Crystal record: LaSc3As4 (Pm-3m)

LaSc3As4 was derived from ScAs (Fm-3m) by replacing 25% of the Sc by La in an ordered pattern.

We optimised the atoms and lattice with plane-wave PBEsol in VASP, keeping the symmetry. For comparison we relaxed it with the machine-learned potential PET-OMAD-S.

Computing times, on virtual CPUs of a shared server
Method | k-points | One run
PBEsol (VASP) | 7×7×7 | not given
r2SCAN (GPAW) | 7×7×7 | 27 min on 2 CPUs
PET-OMAD-S | n/a | under 1 s on 1 CPU
One run is the wall time to compute the 8-atom cell from scratch, at fixed geometry with those k-points, plus any analysis of its bands, orbitals and charges, which differs between methods.

The thermal expansion is from quasi-harmonic theory to first order, for the perfect crystal. Against 85 measured crystals, PBEsol's mean coefficient was typically 8% off in insulators and 12% in metals, mostly too low, and one time in ten a quarter off or more. The phonons were computed in supercells, with k-meshes of their own. The heat capacity is that of harmonic phonons and any free electrons at the static lattice, with the work of expansion. Against 97 measured crystals, PBEsol's heat capacity was typically 1.5% off, and one time in ten 5% or more.

The crystal is cubic (Pm-3m). Its primitive cell in extended XYZ format, in Å:
8
Lattice="0 5.6325 0 0 0 5.6325 5.6325 0 0" pbc="T T T"
La 0 0 0
Sc 2.816 0 2.816
Sc 2.816 2.816 0
Sc 0 2.816 2.816
As 2.816 2.816 2.816
As 0 2.816 0
As 0 0 2.816
As 2.816 0 0

At 0 K, PBEsol finds no imaginary vibration at the zone centre, though PET-OMAD-S finds it unstable, with imaginary vibration at the zone centre (down to 28i cm⁻¹). Its PBEsol energy of mixing from ScAs and LaAs in the Fm-3m structure is +138 meV/atom.

Formation energy (eV/atom): PBEsol gives −1.306, PET-OMAD-S gives −1.277
Volume per atom (Å³): PBEsol gives 22.34, PET-OMAD-S gives 22.49
Mean linear thermal expansion coefficient at 300 K (10⁻⁶/K): PBEsol gives 11.6
Heat capacity at constant pressure at 300 K (J/(K·mol of atoms)): PBEsol gives 24.0

It has no band gap in PBEsol.